Relaxed structures: K2TiSnO6

In K2TiSnO6, one Ti atom in 4 was replaced by Mn or Zr. All runs used one cell of 40 atoms, in which the atoms and the lattice relaxed.

K2TiSnO6 (P4mm), spin-polarized, relaxed in r2SCAN+rVV10:
{"group": "P4mm", "cell": {"a": 3.731, "c": 11.081}, "sites": [["K", "1a", 0, 0, 0.5123], ["K", "1a", 0, 0, 0.9877], ["O", "1b", 0.5, 0.5, 0.0766], ["O", "1b", 0.5, 0.5, 0.5909], ["O", "2c", 0, 0.5, 0.3209], ["O", "2c", 0, 0.5, 0.7969], ["Sn", "1b", 0.5, 0.5, 0.2503], ["Ti", "1b", 0.5, 0.5, 0.744]]}

Mn substituting for Ti in K2TiSnO6 (P4mm), 1 in 4, spin-polarized, relaxed in r2SCAN+rVV10 (doubtful):
{"group": "I4mm", "cell": {"a": 7.417, "c": 21.854}, "sites": [["K", "8c", 0.242, 0.242, 0.7423], ["K", "8c", 0.2482, 0.2482, 0.0068], ["Mn", "2a", 0, 0, 0.1326], ["O", "2a", 0, 0, 0.2048], ["O", "2a", 0, 0, 0.4622], ["O", "2a", 0, 0, 0.7008], ["O", "2a", 0, 0, 0.964], ["O", "4b", 0, 0.5, 0.2037], ["O", "4b", 0, 0.5, 0.4625], ["O", "8d", 0, 0.227, 0.1091], ["O", "8d", 0, 0.2491, 0.8388], ["O", "8d", 0, 0.2499, 0.3371], ["O", "8d", 0, 0.2551, 0.5992], ["Sn", "2a", 0, 0, 0.3744], ["Sn", "2a", 0, 0, 0.8764], ["Sn", "4b", 0, 0.5, 0.3746], ["Ti", "2a", 0, 0, 0.6227], ["Ti", "4b", 0, 0.5, 0.1263]]}

Zr substituting for Ti in K2TiSnO6 (P4mm), 1 in 4, spin-polarized, relaxed in r2SCAN:
{"group": "I4mm", "cell": {"a": 7.53, "c": 22.674}, "sites": [["K", "8c", 0.2458, 0.2458, 0.5056], ["K", "8c", 0.25, 0.25, 0.7467], ["O", "2a", 0, 0, 0.208], ["O", "2a", 0, 0, 0.459], ["O", "2a", 0, 0, 0.7049], ["O", "2a", 0, 0, 0.961], ["O", "4b", 0, 0.5, 0.2023], ["O", "4b", 0, 0.5, 0.46], ["O", "8d", 0, 0.2463, 0.6026], ["O", "8d", 0, 0.2495, 0.8419], ["O", "8d", 0, 0.2507, 0.3409], ["O", "8d", 0, 0.2627, 0.0969], ["Sn", "2a", 0, 0, 0.3741], ["Sn", "2a", 0, 0, 0.8758], ["Sn", "4b", 0, 0.5, 0.3749], ["Ti", "2a", 0, 0, 0.63], ["Ti", "4b", 0, 0.5, 0.1271], ["Zr", "2a", 0, 0, 0.1259]]}

Zr substituting for Ti in K2TiSnO6 (P4mm), 1 in 4, spin-polarized, relaxed in PBEsol (doubtful):
{"group": "I4mm", "cell": {"a": 7.477, "c": 22.791}, "sites": [["K", "8c", 0.2467, 0.2467, 0.5073], ["K", "8c", 0.2486, 0.2486, 0.7476], ["O", "2a", 0, 0, 0.2084], ["O", "2a", 0, 0, 0.4589], ["O", "2a", 0, 0, 0.7041], ["O", "2a", 0, 0, 0.9614], ["O", "4b", 0, 0.5, 0.2018], ["O", "4b", 0, 0.5, 0.4604], ["O", "8d", 0, 0.2472, 0.6023], ["O", "8d", 0, 0.2493, 0.8412], ["O", "8d", 0, 0.2511, 0.34], ["O", "8d", 0, 0.2615, 0.0966], ["Sn", "2a", 0, 0, 0.3735], ["Sn", "2a", 0, 0, 0.8761], ["Sn", "4b", 0, 0.5, 0.3751], ["Ti", "2a", 0, 0, 0.6293], ["Ti", "4b", 0, 0.5, 0.1266], ["Zr", "2a", 0, 0, 0.1261]]}

Zr substituting for Ti in K2TiSnO6 (P4mm), 1 in 4, spin-polarized, relaxed in r2SCAN+rVV10:
{"group": "I4mm", "cell": {"a": 7.538, "c": 22.051}, "sites": [["K", "8c", 0.2453, 0.2453, 0.5048], ["K", "8c", 0.2494, 0.2494, 0.7456], ["O", "2a", 0, 0, 0.2098], ["O", "2a", 0, 0, 0.4603], ["O", "2a", 0, 0, 0.707], ["O", "2a", 0, 0, 0.9637], ["O", "4b", 0, 0.5, 0.2045], ["O", "4b", 0, 0.5, 0.4617], ["O", "8d", 0, 0.2464, 0.6027], ["O", "8d", 0, 0.249, 0.8417], ["O", "8d", 0, 0.251, 0.34], ["O", "8d", 0, 0.2629, 0.0966], ["Sn", "2a", 0, 0, 0.3728], ["Sn", "2a", 0, 0, 0.876], ["Sn", "4b", 0, 0.5, 0.374], ["Ti", "2a", 0, 0, 0.63], ["Ti", "4b", 0, 0.5, 0.1272], ["Zr", "2a", 0, 0, 0.1253]]}
